Relaxed structures: Ba2PbHfO6

In Ba2PbHfO6, one O atom in 24 (next to 1 Hf and 1 Pb) was replaced by F or Cl. All runs used one cell of 40 atoms, in which the atoms and the lattice relaxed.

F substituting for O (next to 1 Hf and 1 Pb) in Ba2PbHfO6 (P4/mmm), 1 in 24, relaxed in PBE:
{"group": "Fmm2", "cell": {"a": 8.546, "b": 17.16, "c": 17.304}, "sites": [["Ba", "16e", 0.2461, 0.1251, 0.4097], ["Ba", "16e", 0.2492, 0.1287, 0.661], ["F", "4a", 0, 0, 0.9189], ["Hf", "4a", 0, 0, 0.0435], ["Hf", "4a", 0, 0, 0.5341], ["Hf", "8c", 0, 0.2498, 0.2858], ["O", "4a", 0, 0, 0.1576], ["O", "4a", 0, 0, 0.4163], ["O", "4a", 0, 0, 0.6526], ["O", "8b", 0.25, 0.25, 0.0399], ["O", "8b", 0.25, 0.25, 0.2847], ["O", "8c", 0, 0.1211, 0.0332], ["O", "8c", 0, 0.122, 0.5351], ["O", "8c", 0, 0.1299, 0.2838], ["O", "8c", 0, 0.1305, 0.7883], ["O", "8c", 0, 0.2468, 0.4073], ["O", "8c", 0, 0.2492, 0.6639], ["O", "8d", 0.2474, 0, 0.0334], ["O", "8d", 0.2498, 0, 0.7944], ["Pb", "4a", 0, 0, 0.2873], ["Pb", "4a", 0, 0, 0.7775], ["Pb", "8c", 0, 0.2499, 0.0349]]}
